Relaxed structures: Fe5Co3Ni2

In Fe5Co3Ni2, every Ni atom was replaced by Mn, Pd or Pt. Each began in the structure of Fe5Co3Ni2, and the atoms and the lattice relaxed within its symmetry.

Fe5Co3Ni2 (P4/mmm), spin-polarized, relaxed in LDA (VASP):
{"group": "P4/mmm", "cell": {"a": 2.844, "c": 13.071}, "sites": [["Co", "1d", 0.5, 0.5, 0.5], ["Co", "2h", 0.5, 0.5, 0.1021], ["Fe", "1a", 0, 0, 0], ["Fe", "2g", 0, 0, 0.2009], ["Fe", "2g", 0, 0, 0.4006], ["Ni", "2h", 0.5, 0.5, 0.3007]]}

Fe5Co3Mn2 (P4/mmm), spin-polarized, relaxed in LDA (VASP):
{"group": "P4/mmm", "cell": {"a": 2.722, "c": 13.999}, "sites": [["Co", "1d", 0.5, 0.5, 0.5], ["Co", "2h", 0.5, 0.5, 0.0995], ["Fe", "1a", 0, 0, 0], ["Fe", "2g", 0, 0, 0.2016], ["Fe", "2g", 0, 0, 0.399], ["Mn", "2h", 0.5, 0.5, 0.3002]]}

Fe5Co3Pd2 (P4/mmm), spin-polarized, relaxed in LDA (VASP):
{"group": "P4/mmm", "cell": {"a": 2.663, "c": 16.159}, "sites": [["Co", "1d", 0.5, 0.5, 0.5], ["Co", "2h", 0.5, 0.5, 0.0885], ["Fe", "1a", 0, 0, 0], ["Fe", "2g", 0, 0, 0.1825], ["Fe", "2g", 0, 0, 0.4086], ["Pd", "2h", 0.5, 0.5, 0.2956]]}

Fe5Co3Pt2 (P4/mmm), spin-polarized, relaxed in LDA (VASP):
{"group": "P4/mmm", "cell": {"a": 2.669, "c": 16.222}, "sites": [["Co", "1d", 0.5, 0.5, 0.5], ["Co", "2h", 0.5, 0.5, 0.0874], ["Fe", "1a", 0, 0, 0], ["Fe", "2g", 0, 0, 0.1815], ["Fe", "2g", 0, 0, 0.4089], ["Pt", "2h", 0.5, 0.5, 0.2952]]}

Fe5Co3Pt2 (P4/mmm), held on the lattice of Fe5Co3Ni2, spin-polarized, relaxed in LDA (VASP):
{"group": "P4/mmm", "cell": {"a": 2.844, "c": 13.074}, "sites": [["Co", "1d", 0.5, 0.5, 0.5], ["Co", "2h", 0.5, 0.5, 0.094], ["Fe", "1a", 0, 0, 0], ["Fe", "2g", 0, 0, 0.1824], ["Fe", "2g", 0, 0, 0.4154], ["Pt", "2h", 0.5, 0.5, 0.2991]]}
